Relaxed structures: B12AsP

In B12AsP, one B atom in 48 (site 1 of 4) was replaced by C or Si. All runs used one cell of 56 atoms, in which the atoms and the lattice relaxed.

C substituting for B (site 1 of 4) in B12AsP (R3m), 1 in 48, relaxed in r2SCAN (VASP):
56
Lattice="-6.03 3.4814 -3.9601 0.005 6.9799 3.9675 6.0423 3.4943 -3.9675" pbc="T T T"
B 0.013 5.888 -6.527
B -0.914 7.51 -6.522
B 0.955 7.519 -6.527
P -3.003 5.226 -4.741
P 3.024 5.237 -4.749
P 0.02 10.462 -4.741
B -4.625 4.293 -4.298
B -1.398 4.285 -4.311
B 1.405 4.309 -4.308
B 4.641 4.303 -4.305
B -2.989 7.098 -4.3
B 3.018 7.103 -4.308
B -1.594 9.513 -4.3
B 1.637 9.542 -4.311
B 0.017 12.333 -4.298
B -0.017 5.085 -3.652
B 1.635 7.946 -3.652
C -1.674 7.949 -3.645
As -0.036 7.004 -3.143
B 0.007 2.413 -2.557
B -0.934 4.032 -2.562
B 0.941 4.045 -2.566
B -2.997 7.637 -2.554
B 3.015 7.637 -2.566
B -3.936 9.255 -2.558
B -2.065 9.251 -2.554
B 2.088 9.267 -2.562
B 3.961 9.261 -2.557
B -3.952 4.688 -1.411
B -2.068 4.686 -1.404
B 2.084 4.699 -1.408
B 3.957 4.698 -1.437
B -2.989 6.314 -1.405
B 3.02 6.319 -1.408
B -0.915 9.906 -1.405
B 0.955 9.921 -1.404
B 0.011 11.553 -1.411
P 0.002 6.982 -0.737
B -1.605 6.038 -0.322
B 1.622 6.046 -0.336
B 0.015 8.846 -0.322
B 0.003 1.582 0.328
B -1.649 4.433 0.333
B 1.659 4.44 0.327
B -3.008 6.816 0.336
B 3.031 6.817 0.327
B -4.651 9.668 0.339
B -1.36 9.672 0.336
B 1.384 9.686 0.333
B 4.678 9.68 0.328
As 0.006 3.484 0.837
As 3.033 8.727 0.837
As -3.004 8.717 0.85
B -0.939 6.431 2.562
B 0.956 6.431 2.565
B 0.008 8.072 2.562

C substituting for B (site 1 of 4) in B12AsP (R3m), 1 in 48, relaxed in PBEsol (GPAW):
56
Lattice="-6.025 3.4785 -3.9434 0.0052 6.9744 3.9508 6.0374 3.4917 -3.9508" pbc="T T T"
B 0.014 5.887 -6.496
B -0.91 7.503 -6.491
B 0.952 7.511 -6.496
P -3.001 5.221 -4.715
P 3.022 5.233 -4.72
P 0.02 10.455 -4.715
B -4.624 4.288 -4.28
B -1.395 4.28 -4.293
B 1.401 4.304 -4.29
B 4.64 4.299 -4.287
B -2.985 7.095 -4.282
B 3.016 7.101 -4.29
B -1.594 9.503 -4.282
B 1.638 9.534 -4.293
B 0.017 12.327 -4.28
B -0.016 5.078 -3.636
C -1.678 7.946 -3.63
B 1.636 7.941 -3.636
As -0.036 6.998 -3.127
B 0.938 4.04 -2.552
B 3.013 7.634 -2.552
B 0.007 2.414 -2.543
B -0.931 4.026 -2.549
B -2.994 7.634 -2.541
B -3.93 9.247 -2.545
B -2.065 9.242 -2.541
B 2.09 9.259 -2.549
B 3.956 9.253 -2.543
B -3.946 4.686 -1.408
B -2.069 4.683 -1.401
B 2.086 4.695 -1.405
B 3.953 4.695 -1.433
B -2.987 6.306 -1.404
B 3.019 6.312 -1.405
B -0.912 9.9 -1.404
B 0.952 9.917 -1.401
B 0.011 11.54 -1.408
P 0.002 6.976 -0.732
B -1.607 6.031 -0.322
B 1.624 6.04 -0.337
B 0.016 8.842 -0.322
B 0.003 1.578 0.326
B -1.65 4.43 0.331
B 1.659 4.438 0.325
B -3.005 6.808 0.334
B 3.029 6.81 0.325
B -4.648 9.661 0.337
B -1.356 9.665 0.334
B 1.381 9.68 0.331
B 4.677 9.674 0.326
As 0.006 3.481 0.831
As -3.001 8.71 0.844
As 3.031 8.72 0.831
B -0.935 6.428 2.547
B 0.952 6.428 2.55
B 0.008 8.061 2.547

Si substituting for B (site 1 of 4) in B12AsP (R3m), 1 in 48, relaxed in r2SCAN (VASP):
56
Lattice="-6.1141 3.53 -4.0008 -0.003 7.0288 3.9776 6.0886 3.5118 -3.9776" pbc="T T T"
B -0.032 5.951 -6.571
B -0.988 7.597 -6.601
B 0.916 7.592 -6.571
P -3.084 5.263 -4.797
P 3.039 5.273 -4.778
P -0.014 10.579 -4.797
B -3.163 7.141 -4.403
B -1.68 9.71 -4.403
B -4.711 4.34 -4.343
B -1.431 4.345 -4.328
B 1.41 4.31 -4.345
B 4.673 4.329 -4.339
B 3.058 7.165 -4.345
B 1.607 9.607 -4.328
B -0.029 12.45 -4.343
B 0.01 5.063 -3.673
Si -1.522 7.906 -3.67
B 1.706 8 -3.673
As 0.251 6.882 -3.018
B -0.013 2.422 -2.579
B 0.925 4.037 -2.585
B -0.954 4.063 -2.583
B 3.052 7.722 -2.585
B 2.09 9.336 -2.583
B 3.981 9.341 -2.579
B -4.027 9.352 -2.578
B -3.153 7.715 -2.542
B -2.172 9.414 -2.542
B 3.917 4.765 -1.518
B -4.008 4.734 -1.431
B -2.095 4.74 -1.427
B 2.053 4.734 -1.432
B -3.073 6.376 -1.413
B 3.012 6.396 -1.432
B -0.973 10.014 -1.413
B 0.933 9.985 -1.427
B -0.018 11.645 -1.431
P -0.007 7.031 -0.668
B -1.65 6.099 -0.343
B 1.619 6.092 -0.312
B -0.022 8.92 -0.343
B -0.005 1.598 0.32
B -1.665 4.49 0.316
B 1.643 4.476 0.331
B -3.066 6.878 0.324
B 3.031 6.88 0.331
B 1.364 9.738 0.316
B 4.7 9.746 0.32
B -4.741 9.765 0.313
B -1.404 9.757 0.324
As -0.015 3.519 0.822
As -3.074 8.802 0.824
As 3.031 8.794 0.822
B -0.957 6.483 2.559
B 0.937 6.486 2.568
B -0.007 8.128 2.559

Si substituting for B (site 1 of 4) in B12AsP (R3m), 1 in 48, relaxed in PBEsol (GPAW):
56
Lattice="-6.1089 3.527 -3.9836 -0.0024 7.0219 3.9588 6.0824 3.5089 -3.9588" pbc="T T T"
B -0.985 7.589 -6.567
B -0.034 5.95 -6.538
B 0.91 7.585 -6.538
P -3.082 5.259 -4.771
P -0.016 10.57 -4.771
P 3.035 5.268 -4.749
B -3.161 7.14 -4.385
B -1.684 9.698 -4.385
B -4.71 4.336 -4.326
B -1.429 4.341 -4.31
B 1.406 4.304 -4.325
B 4.669 4.325 -4.319
B 3.055 7.161 -4.325
B 1.606 9.598 -4.31
B -0.031 12.442 -4.326
B 0.007 5.054 -3.658
Si -1.503 7.888 -3.656
B 1.707 7.998 -3.658
As 0.274 6.862 -2.982
B -0.015 2.423 -2.565
B 0.92 4.03 -2.57
B -0.952 4.057 -2.569
B 3.05 7.719 -2.57
B -4.02 9.342 -2.564
B 2.09 9.327 -2.569
B 3.974 9.333 -2.565
B -3.148 7.712 -2.532
B -2.172 9.401 -2.532
B 3.908 4.764 -1.516
B -4.002 4.731 -1.43
B -2.097 4.738 -1.426
B 2.051 4.735 -1.429
B -3.07 6.368 -1.413
B 3.005 6.387 -1.429
B -0.97 10.006 -1.413
B 0.928 9.978 -1.426
B -0.018 11.631 -1.43
P -0.01 7.026 -0.647
B -1.654 6.093 -0.344
B 1.619 6.086 -0.309
B -0.024 8.917 -0.344
B -0.005 1.594 0.318
B -1.666 4.489 0.313
B 1.644 4.474 0.329
B -3.064 6.87 0.32
B 3.027 6.87 0.329
B -1.402 9.749 0.32
B 1.36 9.729 0.313
B 4.697 9.738 0.318
B -4.74 9.757 0.309
As -0.015 3.515 0.815
As -3.072 8.794 0.815
As 3.028 8.786 0.815
B -0.953 6.479 2.542
B -0.007 8.116 2.542
B 0.933 6.482 2.551
